Relaxed structures: Cu2InGaO4

In Cu2InGaO4, every Cu atom was replaced by Li or Ag. Each began in the structure of Cu2InGaO4, and the atoms and the lattice relaxed within its symmetry.

Cu2InGaO4 (P2/m), relaxed in RPBE (GPAW):
{"group": "P2/m", "cell": {"a": 5.593, "b": 3.213, "c": 6.179, "beta": 107.86}, "sites": [["Cu", "1a", 0, 0, 0], ["Cu", "1e", 0.5, 0.5, 0], ["Ga", "1g", 0.5, 0, 0.5], ["In", "1f", 0, 0.5, 0.5], ["O", "2m", 0.1266, 0, 0.3208], ["O", "2n", 0.4104, 0.5, 0.6779]]}

Cu2InGaO4 (P2/m), relaxed in r2SCAN+D4 (VASP):
{"group": "P2/m", "cell": {"a": 5.45, "b": 3.123, "c": 6.034, "beta": 107.87}, "sites": [["Cu", "1a", 0, 0, 0], ["Cu", "1e", 0.5, 0.5, 0], ["Ga", "1g", 0.5, 0, 0.5], ["In", "1f", 0, 0.5, 0.5], ["O", "2m", 0.1298, 0, 0.319], ["O", "2n", 0.4129, 0.5, 0.6793]]}

Cu2InGaO4 (P2/m), relaxed in PBE (CP2K):
{"group": "P2/m", "cell": {"a": 5.565, "b": 3.198, "c": 6.113, "beta": 108.07}, "sites": [["Cu", "1a", 0, 0, 0], ["Cu", "1e", 0.5, 0.5, 0], ["Ga", "1g", 0.5, 0, 0.5], ["In", "1f", 0, 0.5, 0.5], ["O", "2m", 0.1297, 0, 0.3199], ["O", "2n", 0.4126, 0.5, 0.6789]]}

Li2InGaO4 (P2/m), relaxed in PBE (CP2K):
{"group": "P2/m", "cell": {"a": 5.305, "b": 3.091, "c": 5.385, "beta": 110.17}, "sites": [["Ga", "1g", 0.5, 0, 0.5], ["In", "1e", 0.5, 0.5, 0], ["Li", "1a", 0, 0, 0], ["Li", "1f", 0, 0.5, 0.5], ["O", "2m", 0.2654, 0, 0.7314], ["O", "2n", 0.2695, 0.5, 0.2702]]}

Ag2InGaO4 (P2/m), relaxed in RPBE (GPAW):
{"group": "P2/m", "cell": {"a": 5.595, "b": 3.218, "c": 6.65, "beta": 106.61}, "sites": [["Ag", "1a", 0, 0, 0], ["Ag", "1e", 0.5, 0.5, 0], ["Ga", "1g", 0.5, 0, 0.5], ["In", "1f", 0, 0.5, 0.5], ["O", "2m", 0.1306, 0, 0.334], ["O", "2n", 0.4058, 0.5, 0.6646]]}

Ag2InGaO4 (P2/m), relaxed in r2SCAN+D4 (VASP):
{"group": "P2/m", "cell": {"a": 5.438, "b": 3.121, "c": 6.511, "beta": 106.52}, "sites": [["Ag", "1a", 0, 0, 0], ["Ag", "1e", 0.5, 0.5, 0], ["Ga", "1g", 0.5, 0, 0.5], ["In", "1f", 0, 0.5, 0.5], ["O", "2m", 0.1337, 0, 0.3323], ["O", "2n", 0.4081, 0.5, 0.6657]]}

Ag2InGaO4 (P2/m), relaxed in PBE (CP2K):
{"group": "P2/m", "cell": {"a": 5.551, "b": 3.194, "c": 6.602, "beta": 106.7}, "sites": [["Ag", "1a", 0, 0, 0], ["Ag", "1e", 0.5, 0.5, 0], ["Ga", "1g", 0.5, 0, 0.5], ["In", "1f", 0, 0.5, 0.5], ["O", "2m", 0.1335, 0, 0.3333], ["O", "2n", 0.4078, 0.5, 0.6654]]}
